Relaxed structures: Ti3Te4

Films of Ti3Te4 with (110) faces were cut to different thicknesses. Each has the bulk's composition, and bare surfaces. The in-plane lattice was held at the bulk's, and all atoms relaxed.

Ti3Te4 (C2/m), relaxed in LDA (CP2K):
{"group": "C2/m", "cell": {"a": 14.076, "b": 3.74, "c": 6.93, "beta": 118.97}, "sites": [["Te", "4i", 0.1067, 0, 0.4486], ["Te", "4i", 0.1341, 0.5, 0.9563], ["Ti", "2a", 0, 0, 0], ["Ti", "4i", 0.2477, 0, 0.2937]]}

The (110) surface of Ti3Te4 (C2/m), 3.6 Å film, relaxed in r2SCAN (our DFT code):
7
Lattice="7.0894 -0.0374 0 -3.5183 6.5582 0 0 0 15.6079" pbc="T T F"
Te 1.666 2.892 6.415
Te -1.864 5.831 6.417
Ti -0.006 1.089 7.804
Ti 3.553 4.276 7.804
Ti 0.007 4.423 7.803
Te 5.423 2.868 9.19
Te 1.894 5.807 9.193

The (110) surface of Ti3Te4 (C2/m), 3.6 Å film, relaxed in PBEsol (our DFT code):
7
Lattice="6.9611 0.0008 0 -3.4197 6.4659 0 0 0 15.6079" pbc="T T F"
Te -1.794 5.763 6.405
Te 1.702 2.817 6.455
Ti 0 1.077 7.804
Ti 0.027 4.348 7.795
Ti 3.514 4.273 7.813
Te 5.335 2.857 9.203
Te 1.84 5.803 9.153

The (110) surface of Ti3Te4 (C2/m), 3.6 Å film, relaxed in LDA (CP2K):
7
Lattice="6.929 -0.0025 0 -3.407 6.4372 0 0 0 15.6079" pbc="T T F"
Te -1.793 5.73 6.42
Te 1.679 2.816 6.46
Ti 0 1.072 7.804
Ti 3.494 4.235 7.809
Ti 0.027 4.343 7.799
Te 1.842 5.763 9.148
Te 5.314 2.849 9.188

The (110) surface of Ti3Te4 (C2/m), 7.1 Å film, relaxed in r2SCAN (our DFT code):
14
Lattice="7.0894 -0.0374 0 -3.5183 6.5582 0 0 0 19.1806" pbc="T T F"
Te -2.443 5.54 6.222
Te 1.873 2.861 6.81
Ti -0.21 4.455 7.352
Ti 0.123 0.976 7.826
Te 1.211 6.449 8.205
Ti 3.31 4.733 8.706
Te -1.445 3.073 9.201
Te 1.428 0.195 9.979
Ti 0.244 5.055 10.475
Te 2.343 3.339 10.976
Ti -0.14 2.291 11.355
Ti 3.763 5.333 11.829
Te 5.199 0.369 12.371
Te -1.093 4.285 12.958

The (110) surface of Ti3Te4 (C2/m), 7.1 Å film, relaxed in PBEsol (our DFT code):
14
Lattice="6.9611 0.0008 0 -3.4197 6.4659 0 0 0 19.1806" pbc="T T F"
Te -2.268 5.475 6.337
Te 2.082 2.718 7.003
Ti -0.029 4.303 7.379
Ti 0.101 1.031 7.831
Te 1.186 6.419 8.251
Ti 3.247 4.681 8.707
Te -1.386 3.042 9.215
Te 1.386 0.188 9.965
Ti 0.295 5.016 10.473
Te 2.356 3.278 10.93
Ti -0.101 2.199 11.35
Ti 3.571 5.394 11.802
Te 4.879 0.513 12.178
Te -1.151 4.221 12.843

The (110) surface of Ti3Te4 (C2/m), 7.1 Å film, relaxed in LDA (CP2K):
14
Lattice="6.929 -0.0025 0 -3.407 6.4372 0 0 0 19.1806" pbc="T T F"
Te -2.268 5.447 6.33
Te 2.047 2.714 6.998
Ti -0.059 4.281 7.376
Ti 0.107 1.015 7.838
Te 1.186 6.357 8.254
Ti 3.257 4.65 8.7
Te -1.385 3.014 9.208
Te 1.384 0.201 9.973
Ti 0.264 5 10.481
Te 2.335 3.293 10.926
Ti -0.109 2.2 11.342
Ti 3.58 5.369 11.805
Te 4.88 0.499 12.183
Te -1.14 4.205 12.851

The (110) surface of Ti3Te4 (C2/m), 10.7 Å film, relaxed in r2SCAN (our DFT code):
21
Lattice="7.0894 -0.0374 0 -3.5183 6.5582 0 0 0 22.7533" pbc="T T F"
Te -2.398 5.617 6.196
Te 1.882 2.776 6.721
Ti -0.176 4.415 7.285
Ti 0.094 1.003 7.907
Te 1.18 6.506 7.964
Ti 3.234 4.674 8.392
Te -1.443 3.075 9.154
Te -2.313 6.548 10.089
Ti 0.244 5.093 10.181
Te 2.385 3.613 10.874
Ti -0.012 2.178 11.377
Te 4.681 0.706 11.879
Ti 3.304 5.784 12.572
Te -1.229 4.366 12.664
Te 1.42 1.281 13.599
Ti 0.314 6.203 14.361
Ti -0.117 3.354 14.846
Te 2.367 4.372 14.79
Ti -3.365 6.499 15.468
Te 5.184 1.543 16.032
Te -1.143 5.298 16.557

The (110) surface of Ti3Te4 (C2/m), 10.7 Å film, relaxed in PBEsol (our DFT code):
21
Lattice="6.9611 0.0008 0 -3.4197 6.4659 0 0 0 22.7533" pbc="T T F"
Te -2.295 5.558 6.336
Te 2.038 2.701 6.922
Ti -0.039 4.337 7.324
Ti 0.102 1.054 7.953
Te 4.575 0.017 8.123
Ti 3.175 4.666 8.552
Te -1.382 3.107 9.193
Te 1.231 0.016 10.104
Ti 0.315 5.06 10.339
Te 2.399 3.486 10.929
Ti 0 2.154 11.377
Te 4.562 0.822 11.824
Ti 3.227 5.714 12.414
Te -1.23 4.291 12.65
Te 1.383 1.201 13.56
Ti 0.367 6.108 14.201
Te 2.387 4.291 14.63
Ti -0.101 3.254 14.8
Ti -3.38 6.437 15.429
Te 4.923 1.607 15.832
Te -1.124 5.215 16.417

The (110) surface of Ti3Te4 (C2/m), 10.7 Å film, relaxed in LDA (CP2K):
21
Lattice="6.929 -0.0025 0 -3.407 6.4372 0 0 0 22.7533" pbc="T T F"
Te -2.292 5.509 6.323
Te 2.01 2.681 6.935
Ti -0.064 4.301 7.32
Ti 0.103 1.022 7.94
Te 1.153 6.413 8.125
Ti 3.187 4.624 8.542
Te -1.372 3.067 9.187
Te 1.222 0.028 10.097
Ti 0.292 5.032 10.339
Te 2.379 3.492 10.921
Ti -0.001 2.144 11.377
Te 4.548 0.793 11.832
Ti 3.229 5.69 12.414
Te -1.223 4.259 12.656
Te 1.371 1.22 13.567
Ti 0.334 6.098 14.211
Te 2.368 4.309 14.628
Ti -0.104 3.266 14.813
Ti -3.344 6.423 15.433
Te 4.917 1.604 15.819
Te -1.116 5.215 16.431
